Computed properties of MgGa2P2 (P63/mmc)

This crystal was built from CaGa2P2 (P63/mmc) by replacing Ca by Mg.

PBE: plane-wave DFT (VASP), gave the structure
PET-OMAD-S: machine-learned potential, relaxed for itself

Computing times, on virtual CPUs of a shared server
Method | k-points | One run
PBE (VASP) | 10×10×2 | 1.7 min on 1 CPU
PET-OMAD-S | n/a | under 1 s on 1 CPU
One run is the wall time to compute the 10-atom cell from scratch, at fixed geometry with those k-points, plus any analysis of its bands, orbitals and charges, which differs between methods.

The density of states is a broadened average over interpolated bands, and can be 20% or more from the value at the Fermi level itself. The formation energy's elemental references include orthorhombic P.

data_MgGa2P2
_symmetry_space_group_name_H-M 'P63/mmc'
_symmetry_Int_Tables_number 194
_cell_length_a 3.768
_cell_length_b 3.768
_cell_length_c 16.016
_cell_angle_alpha 90
_cell_angle_beta 90
_cell_angle_gamma 120
loop_
_atom_site_label
_atom_site_fract_x
_atom_site_fract_y
_atom_site_fract_z
P1 0.6667 0.3333 0.1051
Mg1 0 0 0
Ga1 0.3333 0.6667 0.1723

At 0 K, PBE finds no imaginary vibration at the zone centre.

Property | Method and value
Formation energy (eV/atom) | PBE gives −0.393, PET-OMAD-S gives −0.386
Volume per atom (Å³) | PBE gives 19.69, PET-OMAD-S gives 19.02
Bulk modulus (GPa) | PBE gives 68, PET-OMAD-S gives 70
Density of states at E_F (states/eV per atom) | PBE gives 0.06
Shear modulus (GPa) | PBE gives 42, PET-OMAD-S gives 41
Debye temperature from elasticity (K) | PBE gives 406, PET-OMAD-S gives 398
Highest phonon at Γ (cm⁻¹) | PBE gives 309, PET-OMAD-S gives 307

It has no band gap in PBE, and the states at the Fermi level are mainly P p and Ga s.